Relaxed structures: Rb2PbCd2Se4

In Rb2PbCd2Se4, every Se atom was replaced by S or Te. Each began in the structure of Rb2PbCd2Se4, and the atoms and the lattice relaxed within its symmetry.

Rb2PbCd2Se4 (C2/m), relaxed in HISS:
{"group": "C2/m", "cell": {"a": 16.634, "b": 4.392, "c": 8.236, "beta": 109.24}, "sites": [["Cd", "4i", 0.1698, 0.5, 0.9799], ["Pb", "2a", 0, 0, 0], ["Rb", "4i", 0.1236, 0, 0.5393], ["Se", "4i", 0.0201, 0.5, 0.7545], ["Se", "4i", 0.2069, 0, 0.1799]]}

Rb2PbCd2S4 (C2/m), relaxed in PBEsol:
{"group": "C2/m", "cell": {"a": 15.963, "b": 4.205, "c": 7.836, "beta": 109.36}, "sites": [["Cd", "4i", 0.1693, 0.5, 0.9809], ["Pb", "2a", 0, 0, 0], ["Rb", "4i", 0.124, 0, 0.5385], ["S", "4i", 0.0206, 0.5, 0.7516], ["S", "4i", 0.2079, 0, 0.1808]]}

Rb2PbCd2S4 (C2/m), relaxed in r2SCAN:
{"group": "C2/m", "cell": {"a": 16.195, "b": 4.254, "c": 7.942, "beta": 109.48}, "sites": [["Cd", "4i", 0.1695, 0.5, 0.9814], ["Pb", "2a", 0, 0, 0], ["Rb", "4i", 0.1237, 0, 0.5369], ["S", "4i", 0.0213, 0.5, 0.7552], ["S", "4i", 0.2086, 0, 0.1792]]}

Rb2PbCd2S4 (C2/m), relaxed in HISS:
{"group": "C2/m", "cell": {"a": 16.201, "b": 4.243, "c": 7.926, "beta": 109.33}, "sites": [["Cd", "4i", 0.1697, 0.5, 0.9809], ["Pb", "2a", 0, 0, 0], ["Rb", "4i", 0.1227, 0, 0.5345], ["S", "4i", 0.0222, 0.5, 0.758], ["S", "4i", 0.2079, 0, 0.1754]]}

Rb2PbCd2Te4 (C2/m), relaxed in PBEsol:
{"group": "C2/m", "cell": {"a": 17.091, "b": 4.612, "c": 8.645, "beta": 109.2}, "sites": [["Cd", "4i", 0.17, 0.5, 0.9776], ["Pb", "2a", 0, 0, 0], ["Rb", "4i", 0.1267, 0, 0.5552], ["Te", "4i", 0.0143, 0.5, 0.7467], ["Te", "4i", 0.2037, 0, 0.1871]]}

Rb2PbCd2Te4 (C2/m), relaxed in r2SCAN:
{"group": "C2/m", "cell": {"a": 17.424, "b": 4.674, "c": 8.8, "beta": 109.5}, "sites": [["Cd", "4i", 0.1701, 0.5, 0.9787], ["Pb", "2a", 0, 0, 0], ["Rb", "4i", 0.1257, 0, 0.5512], ["Te", "4i", 0.0159, 0.5, 0.7505], ["Te", "4i", 0.2051, 0, 0.1856]]}

Rb2PbCd2Te4 (C2/m), relaxed in r2SCAN+rVV10:
{"group": "C2/m", "cell": {"a": 17.213, "b": 4.635, "c": 8.693, "beta": 109.52}, "sites": [["Cd", "4i", 0.1701, 0.5, 0.9791], ["Pb", "2a", 0, 0, 0], ["Rb", "4i", 0.1265, 0, 0.5528], ["Te", "4i", 0.0147, 0.5, 0.7476], ["Te", "4i", 0.2053, 0, 0.1895]]}

Rb2PbCd2Te4 (C2/m), relaxed in HISS:
{"group": "C2/m", "cell": {"a": 17.403, "b": 4.657, "c": 8.793, "beta": 109.27}, "sites": [["Cd", "4i", 0.1703, 0.5, 0.9788], ["Pb", "2a", 0, 0, 0], ["Rb", "4i", 0.125, 0, 0.548], ["Te", "4i", 0.0168, 0.5, 0.7529], ["Te", "4i", 0.2046, 0, 0.1827]]}

Rb2PbCd2Te4 (C2/m), held on the lattice of Rb2PbCd2Se4, relaxed in HSE06:
{"group": "C2/m", "cell": {"a": 16.697, "b": 4.412, "c": 8.274, "beta": 109.23}, "sites": [["Cd", "4i", 0.1703, 0.5, 0.9769], ["Pb", "2a", 0, 0, 0], ["Rb", "4i", 0.1285, 0, 0.5558], ["Te", "4i", 0.0128, 0.5, 0.7368], ["Te", "4i", 0.2053, 0, 0.2031]]}

Rb2PbCd2Te4 (C2/m), held on the lattice of Rb2PbCd2Se4, relaxed in PBEsol:
{"group": "C2/m", "cell": {"a": 16.372, "b": 4.354, "c": 8.124, "beta": 109.23}, "sites": [["Cd", "4i", 0.1708, 0.5, 0.9761], ["Pb", "2a", 0, 0, 0], ["Rb", "4i", 0.1296, 0, 0.5614], ["Te", "4i", 0.0108, 0.5, 0.7319], ["Te", "4i", 0.2044, 0, 0.2073]]}

Rb2PbCd2Te4 (C2/m), held on the lattice of Rb2PbCd2Se4, relaxed in r2SCAN:
{"group": "C2/m", "cell": {"a": 16.628, "b": 4.404, "c": 8.243, "beta": 109.42}, "sites": [["Cd", "4i", 0.1708, 0.5, 0.9774], ["Pb", "2a", 0, 0, 0], ["Rb", "4i", 0.1285, 0, 0.5571], ["Te", "4i", 0.0124, 0.5, 0.7359], ["Te", "4i", 0.2057, 0, 0.2058]]}

Rb2PbCd2Te4 (C2/m), held on the lattice of Rb2PbCd2Se4, relaxed in HISS:
{"group": "C2/m", "cell": {"a": 16.635, "b": 4.392, "c": 8.236, "beta": 109.24}, "sites": [["Cd", "4i", 0.1707, 0.5, 0.9776], ["Pb", "2a", 0, 0, 0], ["Rb", "4i", 0.1284, 0, 0.5541], ["Te", "4i", 0.0134, 0.5, 0.7375], ["Te", "4i", 0.2056, 0, 0.2031]]}
